Relaxed structures: Al2PAs

One point defect at a time was put into Al2PAs: Al vacancy; O interstitial. The perfect cell has 32 atoms. Its lattice was held, and the atoms relaxed.

A neutral Al vacancy in Al2PAs (P-4m2), 32-atom cell, spin-polarized, relaxed in PBEsol (Quantum ESPRESSO):
{"group": "Fmm2", "cell": {"a": 15.762, "b": 15.762, "c": 11.139}, "sites": [["Al", "4a", 0, 0, 0.0024], ["Al", "8b", 0.25, 0.25, 0.0046], ["Al", "8c", 0, 0.2434, 0.5038], ["Al", "8d", 0.2489, 0, 0.5047], ["Al", "16e", 0.1221, 0.1231, 0.2476], ["Al", "16e", 0.1245, 0.1241, 0.7424], ["As", "8c", 0, 0.1097, 0.3847], ["As", "8c", 0, 0.1281, 0.8741], ["As", "16e", 0.2494, 0.1247, 0.3738], ["P", "8d", 0.1246, 0, 0.1235], ["P", "8d", 0.1246, 0, 0.6225], ["P", "16e", 0.1242, 0.2493, 0.1256]]}

A neutral O interstitial in Al2PAs (P-4m2), 32-atom cell, relaxed in PBEsol (Quantum ESPRESSO):
33
Lattice="5.5697 7.8812 0 5.5697 0 7.8812 5.5697 0 -7.8812" pbc="T T T"
As 5.724 1.858 -5.972
Al 7.044 3.895 -5.871
As 11.064 5.97 -5.949
Al 4.359 1.601 -3.993
P 8.363 0.037 -3.917
P 8.381 3.875 -3.909
Al 9.722 5.805 -3.922
P 8.373 7.718 -3.909
As 5.602 5.874 -1.953
As 11.159 5.908 -1.954
As 5.595 1.947 -1.934
Al 7.05 3.904 -1.943
Al 12.557 3.936 -1.883
Al 7.051 7.837 -1.937
Al 12.603 7.877 -1.94
Al 4.163 1.932 0.038
Al 9.731 1.93 0.04
P 2.814 3.904 0.038
P 8.378 3.905 0.04
Al 9.739 5.856 0.016
Al 15.241 5.902 -0.034
P 8.435 7.821 -0.007
P 13.93 7.866 0.011
Al 6.901 4.029 1.917
Al 7.115 7.797 1.939
As 5.624 1.946 1.999
As 11.16 5.864 1.999
Al 12.619 7.834 1.996
O 8.926 2.939 3.489
P 8.117 4.259 3.933
Al 4.176 1.952 3.958
Al 9.72 6.006 3.972
As 5.603 1.929 5.936
